Relaxed structures: CaSnO3

In CaSnO3, a fraction x of the Ca atoms was replaced by Mg. Every composition used one cell of 10 atoms with 2 of these sites, and the atoms and the lattice relaxed.

CaSnO3 (R-3), relaxed in HSE06 (VASP):
{"group": "R-3", "cell": {"a": 5.5, "c": 15.358}, "sites": [["Ca", "6c", 0, 0, 0.1376], ["O", "18f", 0.0191, 0.6304, 0.9246], ["Sn", "6c", 0, 0, 0.3453]]}

CaSnO3 (R-3), relaxed in vdW-DF3-opt2 (Quantum ESPRESSO):
{"group": "R-3", "cell": {"a": 5.543, "c": 15.251}, "sites": [["Ca", "6c", 0, 0, 0.1376], ["O", "18f", 0.0214, 0.6338, 0.9229], ["Sn", "6c", 0, 0, 0.347]]}

CaSnO3 (R-3), relaxed in vdW-DF-C09 (SIESTA):
{"group": "R-3", "cell": {"a": 5.571, "c": 15.186}, "sites": [["Ca", "6c", 0, 0, 0.1366], ["O", "18f", 0.0234, 0.3894, 0.9219], ["Sn", "6c", 0, 0, 0.3479]]}

CaMgSn2O6 (R3), relaxed in HSE06 (VASP):
{"group": "R3", "cell": {"a": 5.399, "c": 14.559}, "sites": [["Ca", "3a", 0, 0, 0.8664], ["Mg", "3a", 0, 0, 0.1432], ["O", "9b", 0.0005, 0.6895, 0.7436], ["O", "9b", 0.0252, 0.4064, 0.919], ["Sn", "3a", 0, 0, 0.35], ["Sn", "3a", 0, 0, 0.6527]]}

CaMgSn2O6 (R3), relaxed in PBEsol (Quantum ESPRESSO):
{"group": "R3", "cell": {"a": 5.415, "c": 14.505}, "sites": [["Ca", "3a", 0, 0, 0.1338], ["Mg", "3a", 0, 0, 0.857], ["O", "9b", 0.0248, 0.6681, 0.922], ["O", "9b", 0.0712, 0.3602, 0.4154], ["Sn", "3a", 0, 0, 0.3482], ["Sn", "3a", 0, 0, 0.649]]}

CaMgSn2O6 (R3), relaxed in vdW-DF3-opt2 (Quantum ESPRESSO):
{"group": "R3", "cell": {"a": 5.445, "c": 14.529}, "sites": [["Ca", "3a", 0, 0, 0.8664], ["Mg", "3a", 0, 0, 0.1431], ["O", "9b", 0.003, 0.692, 0.7449], ["O", "9b", 0.0275, 0.4047, 0.9177], ["Sn", "3a", 0, 0, 0.3517], ["Sn", "3a", 0, 0, 0.6512]]}

CaMgSn2O6 (R3), relaxed in vdW-DF-C09 (SIESTA):
{"group": "R3", "cell": {"a": 5.479, "c": 14.476}, "sites": [["Ca", "3a", 0, 0, 0.8684], ["Mg", "3a", 0, 0, 0.1425], ["O", "9b", 0.0033, 0.6944, 0.7454], ["O", "9b", 0.0292, 0.4062, 0.9167], ["Sn", "3a", 0, 0, 0.3529], ["Sn", "3a", 0, 0, 0.6501]]}

MgSnO3 (R-3), relaxed in HSE06 (VASP):
{"group": "R-3", "cell": {"a": 5.258, "c": 14.101}, "sites": [["Mg", "6c", 0, 0, 0.1435], ["O", "18f", 0.006, 0.7025, 0.2515], ["Sn", "6c", 0, 0, 0.3522]]}

MgSnO3 (R-3), relaxed in vdW-DF3-opt2 (Quantum ESPRESSO):
{"group": "R-3", "cell": {"a": 5.307, "c": 14.143}, "sites": [["Mg", "6c", 0, 0, 0.1434], ["O", "18f", 0.0035, 0.7022, 0.2505], ["Sn", "6c", 0, 0, 0.3537]]}

MgSnO3 (R-3), relaxed in vdW-DF-C09 (SIESTA):
{"group": "R-3", "cell": {"a": 5.347, "c": 14.127}, "sites": [["Mg", "6c", 0, 0, 0.1424], ["O", "18f", 0.0032, 0.2992, 0.2501], ["Sn", "6c", 0, 0, 0.355]]}
